Relaxed structures: ZrPtSe2Te2

Sheets with different numbers of (100) layers were taken from layered ZrPtSe2Te2, stacked as in the bulk. Indices refer to the conventional cell of the ordered crystal (Pm). Each sheet stands free in vacuum, and its atoms and in-plane lattice relaxed.

A sheet of ZrPtSe2Te2 (Pm), 2 layers, relaxed in PBE+D3(BJ) (GPAW):
12
Lattice="3.832 0 0 0 6.3582 0 0 0 22.3552" pbc="T T F"
Se 1.916 0.996 6.497
Te 0 4.08 6.89
Zr 0 0.399 8.186
Pt 1.916 2.919 8.345
Te 1.916 5.199 9.829
Se 0 2.203 9.965
Se 1.916 1.162 12.403
Te 0 4.302 12.84
Zr 0 0.627 14.118
Pt 1.916 3.137 14.269
Te 1.916 5.424 15.712
Se 0 2.401 15.929
